Relaxed structures: VF2

One point defect at a time was put into strained VF2: F vacancy; F interstitial; H interstitial. The perfect cell has 24 atoms. Its lattice was held, and the atoms relaxed.

A neutral F vacancy in VF2 (P42/mnm), under +0.5% of biaxial strain in the (001) plane, 24-atom cell, spin-polarized, relaxed in PBEsol (VASP):
{"group": "Imm2", "cell": {"a": 6.727, "b": 12.938, "c": 6.727}, "sites": [["F", "2a", 0, 0, 0.3029], ["F", "2b", 0, 0.5, 0.3075], ["F", "2b", 0, 0.5, 0.693], ["F", "4d", 0, 0.2479, 0.3088], ["F", "4d", 0, 0.2485, 0.6945], ["F", "8e", 0.1935, 0.1248, 0.9983], ["F", "8e", 0.1937, 0.3754, 0.0014], ["V", "2a", 0, 0, 0.9819], ["V", "2b", 0, 0.5, 0.0003], ["V", "4d", 0, 0.1198, 0.5062], ["V", "4d", 0, 0.2496, 0.0016], ["V", "4d", 0, 0.374, 0.5]]}

A neutral F interstitial in VF2 (P42/mnm), under +0.5% of biaxial strain in the (001) plane, 24-atom cell, spin-polarized, relaxed in PBEsol (VASP):
25
Lattice="-4.7565 -4.7565 0 4.7565 -4.7565 0 0 4.7565 6.4689" pbc="T T T"
F 3.286 -6.222 0
V 4.738 -4.773 -0.001
F -3.3 -3.304 0.002
F 1.454 -3.302 0.001
F -1.867 -5.435 0.772
F 0.908 -5.751 1.561
F 3.751 -3.812 1.598
V -2.341 -2.417 1.608
F -0.644 -3.596 1.681
V 2.274 -2.337 1.654
F 0.674 -1.027 1.694
V 0.033 -4.834 3.215
F -3.397 -3.257 3.194
F 3.324 -1.538 3.249
F -1.538 -1.43 3.222
F 1.498 -3.398 3.276
V -0.077 0.035 3.252
F -1.029 -4.082 4.773
V -2.337 -2.481 4.816
F 1.161 -0.641 4.787
V 2.339 -2.342 4.863
F -3.815 -1.005 4.871
F -0.993 0.908 4.907
F -0.672 -1.871 5.695
V -0.13 -0.134 6.467

A neutral H interstitial in VF2 (P42/mnm), under +0.5% of biaxial strain in the (001) plane, 24-atom cell, spin-polarized, relaxed in PBEsol (VASP):
25
Lattice="-4.7565 -4.7565 0 4.7565 -4.7565 0 0 4.7565 6.4689" pbc="T T T"
F 1.391 -8.057 0
F -1.454 -6.114 0
F 3.009 -5.979 0.002
V -0.003 -4.64 0
F 1.698 -3.478 0.003
F 0.838 -5.615 1.625
F -0.996 -3.767 1.611
F 3.843 -3.828 1.554
V -2.455 -2.308 1.617
V 2.381 -2.31 1.589
F 1.1 -0.654 1.726
V -0.039 -4.657 3.225
F 1.428 -3.206 3.189
F -1.49 -1.387 3.222
F 3.268 -1.384 3.249
V -0.038 0.095 3.244
F -3.329 -3.209 3.281
F -3.653 -0.645 4.739
F 0.84 -0.86 4.847
F -0.917 -3.825 4.915
V -2.381 -2.309 4.883
V 2.304 -2.308 4.854
F -0.995 0.988 4.856
H 0.366 2.993 6.459
V 0.041 4.628 6.467
